Relaxed structures: Ga2AlSb3

In Ga2AlSb3, every Ga atom was replaced by B or In. Each began in the structure of Ga2AlSb3, and the atoms and the lattice relaxed within its symmetry.

Ga2AlSb3 (I-4m2), relaxed in PBEsol (VASP):
{"group": "I-4m2", "cell": {"a": 4.344, "c": 18.339}, "sites": [["Al", "2b", 0, 0, 0.5], ["Ga", "4e", 0, 0, 0.1673], ["Sb", "2c", 0, 0.5, 0.25], ["Sb", "4f", 0, 0.5, 0.5842]]}

B2AlSb3 (I-4m2), relaxed in PBEsol (VASP):
{"group": "I-4m2", "cell": {"a": 3.888, "c": 16.989}, "sites": [["Al", "2b", 0, 0, 0.5], ["B", "4e", 0, 0, 0.176], ["Sb", "2c", 0, 0.5, 0.25], ["Sb", "4f", 0, 0.5, 0.6013]]}

In2AlSb3 (I-4m2), relaxed in PBEsol (VASP):
{"group": "I-4m2", "cell": {"a": 4.53, "c": 19.146}, "sites": [["Al", "2b", 0, 0, 0.5], ["In", "4e", 0, 0, 0.1636], ["Sb", "2c", 0, 0.5, 0.25], ["Sb", "4f", 0, 0.5, 0.5764]]}

In2AlSb3 (I-4m2), held on the lattice of Ga2AlSb3, relaxed in PBEsol (VASP):
{"group": "I-4m2", "cell": {"a": 4.345, "c": 18.339}, "sites": [["Al", "2b", 0, 0, 0.5], ["In", "4e", 0, 0, 0.1633], ["Sb", "2c", 0, 0.5, 0.25], ["Sb", "4f", 0, 0.5, 0.5758]]}
